Relaxed structures: ZrO2

Films of ZrO2 with (110) faces were cut to different thicknesses. Each has the bulk's composition, and bare surfaces. The in-plane lattice was held at the bulk's, and all atoms relaxed.

ZrO2 (Pca21), relaxed in r2SCAN+D3(BJ)-ATM:
{"group": "Pca2_1", "cell": {"a": 5.275, "b": 5.064, "c": 5.088}, "sites": [["O", "4a", 0.1333, 0.4309, 0.3594], ["O", "4a", 0.2308, 0.9627, 0.7504], ["Zr", "4a", 0.0307, 0.2332, 0.9991]]}

The (110) surface of ZrO2 (Pca21), 3.6 Å film, relaxed in HSE06:
12
Lattice="7.3028 0 0 0 5.0834 0 0 0 15.2303" pbc="T T F"
O 0.986 1.009 6.686
O 4.638 1.009 6.686
O 0.986 3.705 6.686
O 4.638 3.705 6.686
Zr 2.812 4.899 7.118
Zr 6.463 4.899 7.118
Zr 0.986 2.357 8.113
Zr 4.638 2.357 8.113
O 2.812 1.164 8.545
O 6.463 1.164 8.545
O 2.812 3.551 8.545
O 6.463 3.551 8.545

The (110) surface of ZrO2 (Pca21), 3.6 Å film, relaxed in PBEsol:
12
Lattice="7.2893 0 0 0 5.0705 0 0 0 15.2303" pbc="T T F"
O 0.984 1.006 6.678
O 4.629 1.006 6.678
O 0.984 3.696 6.678
O 4.629 3.696 6.678
Zr 2.807 4.886 7.117
Zr 6.451 4.886 7.117
Zr 0.984 2.351 8.113
Zr 4.629 2.351 8.113
O 2.807 1.161 8.552
O 6.451 1.161 8.552
O 2.807 3.542 8.552
O 6.451 3.542 8.553

The (110) surface of ZrO2 (Pca21), 3.6 Å film, relaxed in r2SCAN:
12
Lattice="7.327 0 0 0 5.0984 0 0 0 15.2303" pbc="T T F"
O 0.99 1.014 6.679
O 4.653 1.014 6.679
O 0.99 3.714 6.679
O 4.653 3.714 6.679
Zr 2.821 4.913 7.114
Zr 6.485 4.913 7.114
Zr 0.99 2.364 8.117
Zr 4.653 2.364 8.117
O 2.821 1.165 8.551
O 6.485 1.165 8.551
O 2.821 3.563 8.551
O 6.485 3.563 8.551

The (110) surface of ZrO2 (Pca21), 3.6 Å film, relaxed in r2SCAN+D3(BJ)-ATM:
12
Lattice="7.3126 0 0 0 5.0879 0 0 0 15.2303" pbc="T T F"
O 0.988 1.013 6.678
O 4.644 1.013 6.678
O 0.988 3.705 6.678
O 4.644 3.705 6.678
Zr 2.816 4.903 7.111
Zr 6.472 4.903 7.111
Zr 0.988 2.359 8.12
Zr 4.644 2.359 8.12
O 2.816 1.161 8.553
O 6.472 1.161 8.553
O 2.816 3.557 8.553
O 6.472 3.557 8.553

The (110) surface of ZrO2 (Pca21), 7.3 Å film, relaxed in HSE06:
24
Lattice="7.3028 0 0 0 5.0834 0 0 0 18.8723" pbc="T T F"
O 1.016 1.175 6.546
O 3.931 3.425 6.558
O 1.123 3.825 6.697
Zr 2.797 4.973 7.037
Zr 6.715 5.068 7.009
O 4.81 0.831 7.054
O 6.334 3.261 7.878
Zr 1.023 2.486 8.206
Zr 4.459 2.543 8.275
O 2.709 1.254 8.627
O 7.108 0.727 8.757
O 2.752 3.801 8.754
O 4.845 1.26 10.118
O 0.489 3.269 10.115
O 4.887 3.796 10.245
Zr 3.137 0.001 10.597
Zr 6.574 5.027 10.666
O 1.262 0.719 10.995
Zr 4.799 2.432 11.836
O 2.786 3.373 11.818
Zr 0.881 2.527 11.863
O 6.474 1.283 12.175
O 3.666 0.883 12.314
O 6.581 3.717 12.326

The (110) surface of ZrO2 (Pca21), 7.3 Å film, relaxed in PBEsol:
24
Lattice="7.2893 0 0 0 5.0705 0 0 0 18.8723" pbc="T T F"
O 1.032 1.175 6.544
O 3.918 3.405 6.559
O 1.123 3.81 6.674
Zr 2.792 4.972 7.045
Zr 6.707 5.06 7.011
O 4.795 0.823 7.062
O 6.33 3.247 7.873
Zr 1.027 2.489 8.202
Zr 4.447 2.545 8.283
O 2.706 1.245 8.655
O 7.107 0.726 8.761
O 2.73 3.788 8.759
O 4.852 1.253 10.114
O 0.476 3.262 10.111
O 4.876 3.78 10.217
Zr 3.135 0.01 10.59
Zr 6.555 5.024 10.671
O 1.252 0.712 10.999
Zr 4.79 2.437 11.827
O 2.787 3.358 11.81
Zr 0.875 2.524 11.861
O 6.459 1.275 12.198
O 3.664 0.87 12.314
O 6.55 3.71 12.328

The (110) surface of ZrO2 (Pca21), 7.3 Å film, relaxed in r2SCAN:
24
Lattice="7.327 0 0 0 5.0984 0 0 0 18.8723" pbc="T T F"
O 1.023 1.182 6.534
O 3.941 3.431 6.549
O 1.13 3.835 6.681
Zr 2.807 4.994 7.03
Zr 6.737 5.084 6.999
O 4.825 0.831 7.056
O 6.357 3.265 7.87
Zr 1.028 2.496 8.201
Zr 4.474 2.556 8.279
O 2.716 1.257 8.636
O 7.138 0.724 8.756
O 2.754 3.814 8.755
O 4.868 1.264 10.117
O 0.483 3.273 10.117
O 4.905 3.806 10.236
Zr 3.147 0.006 10.594
Zr 6.593 5.046 10.671
O 1.265 0.716 11.003
Zr 4.815 2.445 11.842
O 2.797 3.38 11.816
Zr 0.884 2.535 11.874
O 6.492 1.285 12.191
O 3.68 0.882 12.323
O 6.598 3.731 12.339

The (110) surface of ZrO2 (Pca21), 7.3 Å film, relaxed in r2SCAN+D3(BJ)-ATM:
24
Lattice="7.3126 0 0 0 5.0879 0 0 0 18.8723" pbc="T T F"
O 1.024 1.181 6.534
O 3.935 3.422 6.551
O 1.127 3.825 6.68
Zr 2.802 4.986 7.03
Zr 6.724 5.073 6.997
O 4.814 0.83 7.058
O 6.345 3.259 7.874
Zr 1.026 2.492 8.205
Zr 4.466 2.551 8.284
O 2.711 1.253 8.641
O 7.125 0.723 8.754
O 2.746 3.805 8.756
O 4.86 1.261 10.116
O 0.481 3.267 10.118
O 4.895 3.797 10.231
Zr 3.141 0.007 10.588
Zr 6.58 5.036 10.667
O 1.261 0.715 10.998
Zr 4.804 2.442 11.843
O 2.792 3.374 11.814
Zr 0.882 2.529 11.875
O 6.479 1.281 12.193
O 3.671 0.878 12.321
O 6.582 3.725 12.338

The (110) surface of ZrO2 (Pca21), 10.9 Å film, relaxed in HSE06:
36
Lattice="7.3028 0 0 0 5.0834 0 0 0 22.5143" pbc="T T F"
O 1.006 1.181 6.542
O 3.918 3.425 6.557
O 1.122 3.824 6.739
Zr 2.791 4.98 7.007
Zr 6.725 5.083 6.983
O 4.812 0.836 7.051
O 6.323 3.27 7.857
Zr 0.995 2.509 8.285
Zr 4.475 2.538 8.282
O 2.697 1.252 8.611
O 7.099 0.741 8.747
O 2.767 3.811 8.748
O 4.822 1.246 10.129
O 0.421 3.256 10.158
O 4.944 3.798 10.25
Zr 3.12 5.083 10.457
Zr 6.609 5.044 10.621
O 1.286 0.716 10.997
O 2.806 3.258 11.517
Zr 4.786 2.502 11.893
Zr 0.971 2.541 12.057
O 6.45 1.257 12.265
O 3.671 0.715 12.356
O 6.573 3.788 12.386
O 1.325 1.269 13.766
O 4.296 3.283 13.768
O 1.394 3.794 13.903
Zr 3.096 5.051 14.229
Zr 6.919 5.08 14.233
O 5.072 0.728 14.657
Zr 1.3 2.439 15.507
Zr 4.67 2.541 15.531
O 6.582 3.378 15.464
O 2.97 1.282 15.775
O 0.174 0.883 15.957
O 3.086 3.723 15.973

The (110) surface of ZrO2 (Pca21), 10.9 Å film, relaxed in PBEsol:
36
Lattice="7.2893 0 0 0 5.0705 0 0 0 22.5143" pbc="T T F"
O 1.025 1.186 6.545
O 3.906 3.406 6.565
O 1.124 3.811 6.717
Zr 6.719 0.005 6.988
Zr 2.788 4.983 7.02
O 4.799 0.828 7.064
O 6.32 3.256 7.85
Zr 1.001 2.515 8.281
Zr 4.464 2.544 8.294
O 2.695 1.249 8.641
O 7.105 0.735 8.754
O 2.744 3.802 8.756
O 4.837 1.238 10.129
O 0.405 3.236 10.16
O 4.935 3.781 10.222
Zr 3.121 0.008 10.46
Zr 6.594 5.039 10.628
O 1.278 0.698 11.016
O 2.806 3.233 11.498
Zr 4.78 2.504 11.886
Zr 0.963 2.543 12.054
O 6.438 1.246 12.292
O 3.679 0.701 12.354
O 6.536 3.773 12.385
O 1.34 1.267 13.758
O 4.268 3.271 13.761
O 1.389 3.785 13.873
Zr 6.91 0.009 14.22
Zr 3.083 5.05 14.234
O 5.053 0.721 14.664
Zr 1.296 2.448 15.494
Zr 4.654 2.54 15.526
O 6.574 3.364 15.451
O 2.96 1.276 15.798
O 0.178 0.87 15.949
O 3.059 3.721 15.97

The (110) surface of ZrO2 (Pca21), 10.9 Å film, relaxed in r2SCAN:
36
Lattice="7.327 0 0 0 5.0984 0 0 0 22.5143" pbc="T T F"
O 1.012 1.19 6.524
O 3.927 3.431 6.544
O 1.128 3.835 6.717
Zr 6.747 0.001 6.967
O 4.827 0.836 7.048
Zr 2.801 5.003 6.995
O 6.345 3.275 7.841
Zr 1.001 2.522 8.274
Zr 4.49 2.553 8.28
O 2.703 1.258 8.613
O 7.131 0.737 8.74
O 2.769 3.825 8.744
O 4.847 1.249 10.123
O 0.414 3.257 10.155
O 4.962 3.808 10.236
Zr 3.131 0.004 10.454
Zr 6.628 5.063 10.62
O 1.289 0.707 11.007
O 2.817 3.257 11.508
Zr 4.804 2.514 11.894
Zr 0.975 2.554 12.06
O 6.47 1.258 12.279
O 3.691 0.708 12.36
O 6.586 3.798 12.391
O 1.337 1.276 13.77
O 4.301 3.286 13.774
O 1.402 3.808 13.901
Zr 6.942 0.004 14.234
Zr 3.105 5.071 14.24
O 5.087 0.726 14.673
Zr 1.304 2.454 15.52
Zr 4.685 2.55 15.547
O 6.606 3.385 15.466
O 2.977 1.286 15.797
O 0.178 0.882 15.971
O 3.093 3.739 15.99

The (110) surface of ZrO2 (Pca21), 10.9 Å film, relaxed in r2SCAN+D3(BJ)-ATM:
36
Lattice="7.3126 0 0 0 5.0879 0 0 0 22.5143" pbc="T T F"
O 1.014 1.19 6.527
O 3.922 3.423 6.549
O 1.127 3.826 6.717
Zr 6.735 0.001 6.969
Zr 2.797 4.995 6.998
O 4.817 0.835 7.055
O 6.334 3.268 7.848
Zr 1 2.518 8.279
Zr 4.482 2.55 8.29
O 2.699 1.255 8.622
O 7.123 0.733 8.743
O 2.76 3.817 8.747
O 4.843 1.247 10.124
O 0.41 3.248 10.158
O 4.952 3.799 10.232
Zr 3.125 0.005 10.454
Zr 6.615 5.054 10.62
O 1.285 0.702 11.011
O 2.812 3.246 11.503
Zr 4.794 2.51 11.895
Zr 0.972 2.549 12.06
O 6.458 1.255 12.282
O 3.687 0.704 12.356
O 6.567 3.791 12.39
O 1.337 1.273 13.767
O 4.287 3.277 13.772
O 1.398 3.799 13.892
Zr 6.928 0.006 14.224
Zr 3.098 5.062 14.236
O 5.076 0.724 14.667
Zr 1.3 2.451 15.516
Zr 4.675 2.545 15.546
O 6.593 3.379 15.459
O 2.97 1.282 15.797
O 0.175 0.879 15.965
O 3.083 3.734 15.987
